Relaxed structures: TiSi2C3

One point defect at a time was put into TiSi2C3: Si-on-C antisite (next to 1 Si and 3 Ti); Si-on-C antisite (next to 4 Si); H interstitial. The perfect cell has 54 atoms. Its lattice was held, and the atoms relaxed.

A neutral Si-on-C antisite (next to 1 Si and 3 Ti) in TiSi2C3 (P3m1), 54-atom cell, relaxed in r2SCAN:
{"group": "R3m", "cell": {"a": 9.438, "c": 23.603}, "sites": [["C", "3a", 0, 0, 0.0048], ["C", "3a", 0, 0, 0.3398], ["C", "9b", 0.1076, 0.5538, 0.4475], ["C", "9b", 0.1101, 0.555, 0.1109], ["C", "9b", 0.1101, 0.2203, 0.1111], ["C", "9b", 0.2212, 0.1106, 0.2183], ["C", "9b", 0.2216, 0.4431, 0.5511], ["C", "9b", 0.2217, 0.4435, 0.2122], ["C", "18c", 0.0005, 0.3347, 0.6735], ["Si", "3a", 0, 0, 0.0842], ["Si", "3a", 0, 0, 0.4191], ["Si", "3a", 0, 0, 0.6687], ["Si", "3a", 0, 0, 0.763], ["Si", "9b", 0.1092, 0.5546, 0.528], ["Si", "9b", 0.1099, 0.2199, 0.1912], ["Si", "9b", 0.111, 0.5555, 0.191], ["Si", "18c", 0, 0.3334, 0.7526], ["Ti", "9b", 0.2037, 0.4074, 0.2973], ["Ti", "9b", 0.2212, 0.4424, 0.6392], ["Ti", "9b", 0.2218, 0.4435, 0.9734]]}

A neutral Si-on-C antisite (next to 1 Si and 3 Ti) in TiSi2C3 (P3m1), 54-atom cell, relaxed in PBEsol:
{"group": "R3m", "cell": {"a": 9.414, "c": 23.55}, "sites": [["C", "3a", 0, 0, 0.6603], ["C", "3a", 0, 0, 0.9956], ["C", "9b", 0.1099, 0.5549, 0.7821], ["C", "9b", 0.1102, 0.5551, 0.1212], ["C", "9b", 0.1106, 0.2212, 0.7814], ["C", "9b", 0.2202, 0.1101, 0.8889], ["C", "9b", 0.2204, 0.4407, 0.8858], ["C", "9b", 0.2217, 0.4433, 0.2225], ["C", "18c", 0.001, 0.3339, 0.66], ["Si", "3a", 0, 0, 0.2365], ["Si", "3a", 0, 0, 0.3316], ["Si", "3a", 0, 0, 0.5808], ["Si", "3a", 0, 0, 0.916], ["Si", "9b", 0.2196, 0.1098, 0.8085], ["Si", "9b", 0.2213, 0.4427, 0.8051], ["Si", "9b", 0.2221, 0.4442, 0.1421], ["Si", "18c", 0.0001, 0.3334, 0.5807], ["Ti", "9b", 0.073, 0.5365, 0.0365], ["Ti", "9b", 0.1089, 0.5545, 0.6943], ["Ti", "9b", 0.1102, 0.5551, 0.36]]}

A neutral Si-on-C antisite (next to 4 Si) in TiSi2C3 (P3m1), 54-atom cell, relaxed in r2SCAN:
{"group": "R3m", "cell": {"a": 9.438, "c": 23.603}, "sites": [["C", "3a", 0, 0, 0.2218], ["C", "3a", 0, 0, 0.5559], ["C", "9b", 0.1018, 0.5509, 0.6643], ["C", "9b", 0.1106, 0.5553, 0.3276], ["C", "9b", 0.1107, 0.2214, 0.3267], ["C", "9b", 0.2195, 0.4391, 0.4472], ["C", "9b", 0.2207, 0.4414, 0.784], ["C", "9b", 0.2209, 0.1104, 0.4507], ["C", "18c", 0.0053, 0.3335, 0.2225], ["Si", "3a", 0, 0, 0.3023], ["Si", "3a", 0, 0, 0.6365], ["Si", "3a", 0, 0, 0.8908], ["Si", "3a", 0, 0, 0.9857], ["Si", "9b", 0.207, 0.414, 0.5259], ["Si", "9b", 0.222, 0.444, 0.1966], ["Si", "9b", 0.2221, 0.4441, 0.863], ["Si", "18c", 0.0016, 0.3337, 0.3032], ["Ti", "9b", 0.1091, 0.2183, 0.4146], ["Ti", "9b", 0.1108, 0.5554, 0.7514], ["Ti", "9b", 0.1109, 0.5555, 0.4157]]}

A neutral Si-on-C antisite (next to 4 Si) in TiSi2C3 (P3m1), 54-atom cell, relaxed in PBEsol:
{"group": "R3m", "cell": {"a": 9.414, "c": 23.55}, "sites": [["C", "3a", 0, 0, 0.4441], ["C", "3a", 0, 0, 0.7782], ["C", "9b", 0.1062, 0.5531, 0.8863], ["C", "9b", 0.1078, 0.5539, 0.5496], ["C", "9b", 0.1105, 0.221, 0.5496], ["C", "9b", 0.2173, 0.4347, 0.669], ["C", "9b", 0.2214, 0.1107, 0.6731], ["C", "9b", 0.222, 0.4439, 0.0056], ["C", "18c", 0.0053, 0.3335, 0.4442], ["Si", "3a", 0, 0, 0.0123], ["Si", "3a", 0, 0, 0.1084], ["Si", "3a", 0, 0, 0.3633], ["Si", "3a", 0, 0, 0.6976], ["Si", "9b", 0.0798, 0.5399, 0.8077], ["Si", "9b", 0.1107, 0.5554, 0.4703], ["Si", "9b", 0.1107, 0.5554, 0.1368], ["Si", "18c", 0.0004, 0.3351, 0.03], ["Ti", "9b", 0.2183, 0.1091, 0.5855], ["Ti", "9b", 0.2221, 0.111, 0.9155], ["Ti", "9b", 0.2222, 0.4444, 0.9179]]}

A neutral H interstitial in TiSi2C3 (P3m1), 54-atom cell, relaxed in r2SCAN:
55
Lattice="9.4379 0 0 -4.719 8.1735 0 4.719 -2.7245 7.8676" pbc="T T T"
C 3.092 -0.028 0.11
C 6.263 0.019 0.111
C 9.435 -0.028 0.11
C 1.544 2.724 0.118
C 4.683 2.741 0.115
C 7.844 2.741 0.115
C -0.017 5.463 0.119
C 3.105 5.463 0.119
H 6.263 4.201 0.236
C 6.263 5.337 0.183
Si 3.113 0.013 1.993
Si 6.263 0.013 1.991
Si 9.414 0.013 1.993
Si 1.544 2.736 1.996
Si 4.681 2.735 2.002
Si 7.845 2.735 2.002
Si -0.025 5.461 2.001
Si 3.114 5.461 2.001
Si 6.263 5.478 2.08
C 1.544 0.921 2.606
C 4.689 0.918 2.602
C 7.837 0.918 2.602
C -0.025 3.648 2.611
C 3.114 3.648 2.611
C 6.263 3.643 2.616
C -1.595 6.376 2.622
C 1.544 6.372 2.614
C 4.684 6.376 2.622
Si 1.544 0.919 4.513
Si 4.695 0.917 4.515
Si 7.832 0.917 4.515
Si -0.031 3.65 4.521
Si 3.12 3.65 4.521
Si 6.263 3.64 4.529
Si -1.597 6.373 4.534
Si 1.544 6.371 4.528
Si 4.685 6.373 4.534
C 4.692 -0.893 5.105
C 7.834 -0.893 5.105
C 10.982 -0.893 5.095
C 3.12 1.829 5.077
C 6.263 1.827 5.096
C 9.407 1.829 5.077
C 1.544 4.554 5.113
C 4.692 4.553 5.098
C 7.835 4.553 5.098
Ti 3.199 1.815 7.142
Ti 9.328 1.815 7.142
Ti 4.699 -0.919 7.191
Ti 7.828 -0.919 7.191
Ti 10.982 -0.9 7.174
Ti 6.263 1.817 7.184
Ti 1.544 4.474 7.192
Ti 4.694 4.553 7.18
Ti 7.833 4.553 7.18

A neutral H interstitial in TiSi2C3 (P3m1), 54-atom cell, relaxed in PBEsol:
55
Lattice="9.4141 0 0 -4.707 8.1528 0 4.707 -2.7176 7.8501" pbc="T T T"
C 3.083 -0.029 0.104
C 6.248 0.019 0.105
C 9.412 -0.029 0.104
C 1.54 2.716 0.11
C 4.675 2.737 0.11
C 7.82 2.737 0.11
C -0.016 5.45 0.113
C 3.097 5.45 0.113
H 6.248 4.155 0.242
C 6.248 5.319 0.177
Si 3.105 0.015 1.989
Si 6.248 0.013 1.987
Si 9.39 0.015 1.989
Si 1.54 2.73 1.99
Si 4.67 2.729 2
Si 7.825 2.729 2
Si -0.025 5.449 1.997
Si 3.106 5.449 1.997
Si 6.248 5.467 2.075
C 1.54 0.92 2.599
C 4.678 0.917 2.597
C 7.817 0.917 2.597
C -0.025 3.64 2.605
C 3.106 3.64 2.605
C 6.248 3.635 2.61
C -1.589 6.362 2.617
C 1.54 6.357 2.61
C 4.67 6.362 2.617
Si 1.54 0.918 4.506
Si 4.683 0.915 4.51
Si 7.812 0.915 4.51
Si -0.03 3.642 4.516
Si 3.111 3.642 4.516
Si 6.248 3.633 4.523
Si -1.592 6.358 4.529
Si 1.54 6.356 4.525
Si 4.673 6.358 4.529
C 4.68 -0.889 5.1
C 7.815 -0.889 5.1
C 10.955 -0.89 5.086
C 3.111 1.826 5.068
C 6.248 1.824 5.088
C 9.384 1.826 5.068
C 1.54 4.543 5.107
C 4.68 4.542 5.09
C 7.815 4.542 5.09
Ti 3.189 1.811 7.121
Ti 9.307 1.811 7.121
Ti 4.684 -0.917 7.172
Ti 7.811 -0.917 7.172
Ti 10.955 -0.901 7.151
Ti 6.248 1.812 7.162
Ti 1.54 4.456 7.175
Ti 4.682 4.541 7.159
Ti 7.813 4.541 7.159
